Crystal record: PdTiGe (P4/nmm)

This crystal was modelled from PdNiGe (P4/nmm) by replacing Ni by Ti.

We optimised the atoms and lattice with plane-wave PBE in VASP, keeping the symmetry. For comparison we relaxed it with the machine-learned potential SevenNet-l3i5.

Computing times, on virtual CPUs of a shared server
Method | k-points | One run
PBE (VASP) | 10×10×6 | 3 min on 1 CPU
SCAN (VASP) | 10×10×6 | 2.2 min on 4 CPUs
SevenNet-l3i5 | n/a | 1.1 s on 1 CPU
One run is the wall time to compute the 6-atom cell from scratch, at fixed geometry with those k-points, plus any analysis of its bands, orbitals and charges, which differs between methods.

A machine-learned potential finds that this structure, once disturbed, distorts and gains at least 33 meV per atom. The plasma energy is the unscreened one, from the bands' slopes on the Fermi surface, which was sampled on a fine grid of its own, and not on the k-mesh. It is not the plasmon's energy, which is shifted by transitions between bands. Among metals that have been measured, Drude fits to optical data mostly come within 10% of such values for simple and noble metals. They are up to about 40% lower for transition metals and their compounds, and lower still for strongly correlated ones. The mean over directions is a root mean square, and can be far from the value in any one direction: here the values in the basal plane and along c differ by a factor of up to 2.2. The product ρλ of resistivity and mean free path follows from the Fermi surface alone, which was sampled on a fine grid of its own, and not on the k-mesh. It assumes one mean free path λ for all electrons, and gives neither ρ nor λ by itself. The smaller it is, the less resistivity a thin film's or wire's surfaces add. As a guide to real films it is rough: among metals that have been measured, fits to resistivity against thickness match it for some, and are larger for most, at times tenfold. The mean over directions is a harmonic one, and can be far from the value in any one direction: here the values in the basal plane and along c differ by a factor of up to 4.4.

The crystal is tetragonal (P4/nmm). Its primitive cell in extended XYZ format, in Å:
6
Lattice="3.8063 0 0 0 3.8063 0 0 0 6.7305" pbc="T T T"
Ti 1.903 1.903 0
Ti 0 0 0
Ge 1.903 0 2.003
Ge 0 1.903 4.727
Pd 1.903 0 4.576
Pd 0 1.903 2.154

Property | PBE | SevenNet-l3i5
Formation energy (eV/atom) | −0.430 | −0.503
Volume per atom (Å³) | 16.25 | 16.43
Drude plasma energy (mean over directions), in eV | 5.77 | n/a
Resistivity times mean free path, ρλ (mean over directions), in 10⁻¹⁶ Ω m² | 7.9 | n/a

It has no band gap in PBE.

A sample of this composition has been made, with a cell that fits P-62m (Demchyna et al., 2006).

At 0 K, PBE in the program Quantum ESPRESSO finds it unstable against strain.